Crystal record: CdFeTa2O7 (Ima2)

The starting structure is that of Cd2Nb2O7 (Ima2), with the Cd on one of its sites replaced by Fe, and Nb replaced by Ta.

VASP relaxed the atoms and the lattice in PBE+U, with PBE PAW potentials (O, Fe_pv, Cd, Ta_pv), a 520 eV cutoff, Gaussian smearing of 0.05 eV, U = 5.3 eV on Fe d and 4×4×4 k-points along the computed cell's own vectors. r2SCAN was run once at that geometry, with no U, from the same starting spins. The spins are collinear and spin–orbit coupling is left out, so no moment has an orbital part. An atom's moment is the part within a sphere round it, so the atoms' moments needn't add up to the cell's. In a test, such moments on V to Ni lay typically 0.2 to 0.4 μB from measured ordered moments. In a test, a search of spin orders like the one below ended with antiparallel spins for three in four known antiferromagnets, and with parallel ones for seven in eight ferromagnets.

Computing times, on virtual CPUs of a shared Intel Xeon server
Method | k-points | Work | Runs | Total CPU time
PBE+U (VASP) | 4×4×4 | 1 cell of 22 atoms, relaxed | 6 | 3.8 h
r2SCAN (VASP) | 4×4×4 | 1 cell of 22 atoms, fixed geometry | 1 | 75 min
A total includes any relaxation, mostly from another method's geometry, and further runs for band edges, spin states, other properties or references, whose cells and meshes can differ.

The PBE+U formation energy is against the pure elements, each relaxed by the same method but with no U on Fe. It includes the fitted corrections of Wang et al. (2021) that the Materials Project uses: −0.687 eV for each O and −2.256 eV for each Fe. In a test on known compounds, such values lay typically 0.05 eV per atom from measured enthalpies, and over 0.18 in one case of ten. It doesn't show whether the crystal is stable against other compounds.

The crystal is orthorhombic (Ima2). Its 22-atom cell in fractional coordinates:
a, b, c = 7.393, 7.393, 7.393 Å; α, β, γ = 120.16°, 90.22°, 119.59°
O 0.0875 0.6485 0.3204
O 0.3732 0.2333 0.6399
O 0.9397 0.7588 0.6809
O 0.3266 0.7599 0.0667
O 0.0875 0.2671 0.939
O 0.6935 0.2672 0.3155
O 0.9517 0.378 0.6845
O 0.5935 0.7333 0.3601
O 0.9517 0.7672 0.0736
O 0.6932 0.2599 0.9333
O 0.328 0.7671 0.6796
O 0.6935 0.878 0.9264
O 0.328 0.1485 0.061
O 0.078 0.2588 0.3191
Fe 0.4478 0.4478 0
Fe 0.4478 0.9478 0.5
Cd 0.4946 0.4884 0.5061
Cd 0.9823 0.9884 0.4939
Ta 0.9973 0.4988 0.9985
Ta 0.0021 0.0021 0
Ta 0.0021 0.5021 0.5
Ta 0.5003 0.9988 0.0015

Spin moments in μB, in the same order of atoms:
PBE+U: −0.02 0.00 0.00 0.00 0.02 0.00 0.00 0.00 0.00 0.00 −0.02 0.00 0.02 0.00 3.76 −3.76 0.00 0.00 0.00 0.00 0.00 0.00
r2SCAN: −0.03 0.00 0.00 0.00 0.03 0.00 0.00 0.00 0.00 0.00 −0.03 0.00 0.03 0.00 3.65 −3.65 0.00 0.00 0.00 0.00 0.00 0.00

Net spin moment of the 22-atom cell: PBE+U gives 0.00 μB, r2SCAN gives 0.00 μB
Formation energy: PBE+U gives −2.655 eV/atom
Volume: PBE+U gives 13.01 Å³ per atom

In PBE+U the state given has antiparallel spins that cancel, and a gap at the computed k-points. Its spins started with sizes of 5 μB on Fe. The crystal was first relaxed from a start with parallel spins, and one other pattern of signs was then tried at that geometry. That lay 3 meV per atom of Fe below the first state, so it was relaxed in its turn and is the one given. The first had parallel spins, with a net moment of 8.00 μB for this cell. So small a difference leaves the true order open. The relaxation kept the symmetry of the atoms and their starting spins. Any distortions of under 0.02 Å were then averaged out.